Relaxed structures: PbSi2C3

In PbSi2C3, every Pb atom was replaced by Ge or Sn. Each began in the structure of PbSi2C3, and the atoms and the lattice relaxed within its symmetry.

PbSi2C3 (I-4m2), relaxed in PBEsol (VASP):
{"group": "I-4m2", "cell": {"a": 3.267, "c": 14.098}, "sites": [["C", "2b", 0, 0, 0.5], ["C", "4e", 0, 0, 0.1436], ["Pb", "2d", 0, 0.5, 0.75], ["Si", "4f", 0, 0.5, 0.074]]}

GeSi2C3 (I-4m2), relaxed in PBEsol (VASP):
{"group": "I-4m2", "cell": {"a": 3.132, "c": 13.265}, "sites": [["C", "2b", 0, 0, 0.5], ["C", "4e", 0, 0, 0.1612], ["Ge", "2d", 0, 0.5, 0.75], ["Si", "4f", 0, 0.5, 0.0811]]}

GeSi2C3 (I-4m2), held on the lattice of PbSi2C3, relaxed in PBEsol (VASP):
{"group": "I-4m2", "cell": {"a": 3.267, "c": 14.098}, "sites": [["C", "2b", 0, 0, 0.5], ["C", "4e", 0, 0, 0.1611], ["Ge", "2d", 0, 0.5, 0.75], ["Si", "4f", 0, 0.5, 0.0813]]}
